Relaxed structures: Co2Pd

Films of Co2Pd with (11-20) faces were cut to different thicknesses. Each has the bulk's composition, and bare surfaces. Indices refer to the conventional cell of the ordered crystal (P-3m1). On the cubic axes of the simpler crystal in which Co and Pd aren't told apart, (11-20) is of the type {110}. The in-plane lattice was held at the bulk's, and all atoms relaxed.

The (11-20) surface of Co2Pd (P-3m1), 3.9 Å film, spin-polarized, relaxed in PBE (VASP):
9
Lattice="6.3014 0 0 0 4.5534 0 0 0 15.6289" pbc="T T F"
Pd 0 2.277 6.429
Co 2.215 0.746 6.692
Co 4.087 3.807 6.692
Pd 0 0 7.814
Co 4.158 1.507 7.814
Co 2.144 3.046 7.814
Co 2.215 0.746 8.937
Co 4.087 3.807 8.937
Pd 0 2.277 9.2

The (11-20) surface of Co2Pd (P-3m1), 5.3 Å film, spin-polarized, relaxed in PBE (VASP):
12
Lattice="6.3014 0 0 0 4.5534 0 0 0 16.9434" pbc="T T F"
Pd 0 2.277 6.372
Co 2.207 0.73 6.796
Co 4.095 3.824 6.796
Pd 0 0 7.748
Co 4.152 1.556 7.777
Co 2.149 2.998 7.777
Co 2.149 0.721 9.167
Pd 0 2.277 9.195
Co 4.152 3.832 9.167
Co 4.095 1.547 10.147
Co 2.207 3.006 10.147
Pd 0 0 10.571

The (11-20) surface of Co2Pd (P-3m1), 6.6 Å film, spin-polarized, relaxed in PBE (VASP):
15
Lattice="6.3014 0 0 0 4.5534 0 0 0 18.2578" pbc="T T F"
Pd 0 2.277 6.372
Co 2.207 0.755 6.767
Co 4.094 3.799 6.767
Pd 0 0 7.706
Co 4.133 1.522 7.831
Co 2.168 3.031 7.831
Co 2.205 0.762 9.129
Pd 0 2.277 9.129
Co 4.096 3.791 9.129
Co 4.133 1.522 10.427
Co 2.168 3.031 10.427
Pd 0 0 10.552
Co 2.207 0.755 11.49
Co 4.094 3.799 11.49
Pd 0 2.277 11.886
